Relaxed structures: LiZrCoPb

The Li and Co atoms of LiZrCoPb were arranged in different patterns on the sites that they share. All patterns used one cell of 16 atoms with 8 of these sites, and the atoms and the lattice relaxed.

LiZrCoPb (F-43m), relaxed in r2SCAN:
{"group": "F-43m", "cell": {"a": 6.348}, "sites": [["Co", "4b", 0, 0, 0.5], ["Li", "4a", 0, 0, 0], ["Pb", "4c", 0.25, 0.25, 0.25], ["Zr", "4d", 0.25, 0.25, 0.75]]}

LiZrCoPb (F-43m), relaxed in PBEsol:
{"group": "F-43m", "cell": {"a": 6.306}, "sites": [["Co", "4b", 0, 0, 0.5], ["Li", "4a", 0, 0, 0], ["Pb", "4c", 0.25, 0.25, 0.25], ["Zr", "4d", 0.25, 0.25, 0.75]]}

LiZrCoPb (F-43m), relaxed in r2SCAN+rVV10:
{"group": "F-43m", "cell": {"a": 6.325}, "sites": [["Co", "4b", 0, 0, 0.5], ["Li", "4a", 0, 0, 0], ["Pb", "4c", 0.25, 0.25, 0.25], ["Zr", "4d", 0.25, 0.25, 0.75]]}

LiZrCoPb (P42/mmc), spin-polarized, relaxed in r2SCAN:
{"group": "P4_2/mmc", "cell": {"a": 4.514, "c": 6.514}, "sites": [["Co", "2f", 0.5, 0.5, 0.25], ["Li", "2e", 0, 0, 0.25], ["Pb", "2c", 0, 0.5, 0], ["Zr", "2d", 0, 0.5, 0.5]]}

LiZrCoPb (P42/mmc), spin-polarized, relaxed in PBEsol:
{"group": "P4_2/mmc", "cell": {"a": 4.456, "c": 6.457}, "sites": [["Co", "2f", 0.5, 0.5, 0.25], ["Li", "2e", 0, 0, 0.25], ["Pb", "2c", 0, 0.5, 0], ["Zr", "2d", 0, 0.5, 0.5]]}

LiZrCoPb (P42/mmc), spin-polarized, relaxed in r2SCAN+rVV10:
{"group": "P4_2/mmc", "cell": {"a": 4.497, "c": 6.485}, "sites": [["Co", "2f", 0.5, 0.5, 0.25], ["Li", "2e", 0, 0, 0.25], ["Pb", "2c", 0, 0.5, 0], ["Zr", "2d", 0, 0.5, 0.5]]}

LiZrCoPb (P4222), spin-polarized, relaxed in PBEsol:
{"group": "P4_222", "cell": {"a": 6.341, "c": 6.49}, "sites": [["Co", "2b", 0.5, 0.5, 0], ["Co", "2d", 0, 0.5, 0.5], ["Li", "2a", 0, 0, 0], ["Li", "2c", 0, 0.5, 0], ["Pb", "4o", 0.2387, 0.2387, 0.75], ["Zr", "4n", 0.2741, 0.2741, 0.25]]}

LiZrCoPb (P4222), spin-polarized, relaxed in r2SCAN+rVV10:
{"group": "P4_222", "cell": {"a": 6.449, "c": 6.396}, "sites": [["Co", "2b", 0.5, 0.5, 0], ["Co", "2d", 0, 0.5, 0.5], ["Li", "2a", 0, 0, 0], ["Li", "2c", 0, 0.5, 0], ["Pb", "4o", 0.2396, 0.2396, 0.75], ["Zr", "4n", 0.2694, 0.2694, 0.25]]}

LiZrCoPb (P4/nmm), relaxed in r2SCAN:
{"group": "P4/nmm", "origin": 2, "cell": {"a": 4.606, "c": 6.373}, "sites": [["Co", "2b", 0.25, 0.75, 0.5], ["Li", "2a", 0.25, 0.75, 0], ["Pb", "2c", 0.25, 0.25, 0.2297], ["Zr", "2c", 0.25, 0.25, 0.7009]]}

LiZrCoPb (P4/nmm), relaxed in PBEsol:
{"group": "P4/nmm", "origin": 2, "cell": {"a": 4.57, "c": 6.314}, "sites": [["Co", "2b", 0.25, 0.75, 0.5], ["Li", "2a", 0.25, 0.75, 0], ["Pb", "2c", 0.25, 0.25, 0.2316], ["Zr", "2c", 0.25, 0.25, 0.7054]]}

LiZrCoPb (P4/nmm), relaxed in r2SCAN+rVV10:
{"group": "P4/nmm", "origin": 2, "cell": {"a": 4.584, "c": 6.342}, "sites": [["Co", "2b", 0.25, 0.75, 0.5], ["Li", "2a", 0.25, 0.75, 0], ["Pb", "2c", 0.25, 0.25, 0.2306], ["Zr", "2c", 0.25, 0.25, 0.7039]]}
